Crystal record: Pb3Sn2SeTe4 (Imm2)

The starting structure is that of PbTe (Fm-3m), with 2/5 of the Pb replaced by Sn and 1/5 of the Te replaced by Se in one ordered arrangement.

How was it computed?
The geometry is from r2SCAN (our DFT code, 500 eV cutoff) under symmetry constraints. Single-point runs followed with the hybrid HSE06 (our DFT code). Values from PBEsol (our DFT code) follow a separate relaxation.

Computing times, on virtual CPUs of a shared AMD EPYC server
Method | k-points | One run
r2SCAN (our DFT code) | 6×6×6 | 1.8 min on 2 CPUs
r2SCAN (VASP) | 6×6×6 | not given
PBEsol (our DFT code) | 6×6×6 | 1.9 min on 1 CPU
TM (VASP) | 6×6×6 | not given
r2SCAN+rVV10 (our DFT code) | 6×6×6 | 65 s on 2 CPUs
HSE06 (our DFT code) | 3×3×3 | 73 s on 2 CPUs
HISS (our DFT code) | 3×3×3 | 79 s on 2 CPUs
One run is the wall time to compute the 10-atom cell from scratch, at fixed geometry with those k-points, plus any analysis of its bands, orbitals and charges, which differs between methods.

Spin-orbit coupling is left out of the properties listed below, though the crystal holds Pb and Te.

What does the calculation predict?
Property | Method and value
Band gap (eV) | r2SCAN gives 0.48, HSE06 gives 0.58, PBEsol gives 0.03
Formation energy (eV/atom) | r2SCAN gives −0.432, PBEsol gives −0.362
Volume per atom (Å³) | r2SCAN gives 33.09, PBEsol gives 31.48
Harmonic-mean electron mass (m_e) | r2SCAN gives 0.154
Harmonic-mean hole mass (m_e) | r2SCAN gives 0.09
Highest TO phonon at Γ (cm⁻¹) | PBEsol gives 125

In r2SCAN the gap is direct; the valence edge is mainly Te p and Sn s; the conduction edge is mainly Pb p and Sn p.

What is known of its stability?
The polar vibrations of monochalcogenides of Ge, Sn or Pb are sensitive to the pseudopotential, the basis and, with a narrow gap or none, the k-mesh. Under one functional, two programs can differ on them by tens of cm⁻¹, and even on whether the cell is stable, so a difference between methods needn't come from the functional. At 0 K, PBEsol finds a vibration that is very soft or unstable.

Where are the atoms?
The crystal is orthorhombic (Imm2). Its primitive cell in extended XYZ format, in Å:
10
Lattice="-4.5149 0 0 0 6.4025 0 2.2574 -3.2013 -11.4476" pbc="T T T"
Se -2.257 3.201 -2.266
Sn 0 3.201 -4.565
Sn 0 3.201 -9.175
Te -2.257 3.201 -11.25
Te 0 0 -4.489
Te -2.257 3.201 -6.679
Te 0 0 -9.183
Pb 0 3.201 -0.296
Pb -2.257 0 -2.335
Pb -2.257 0 -7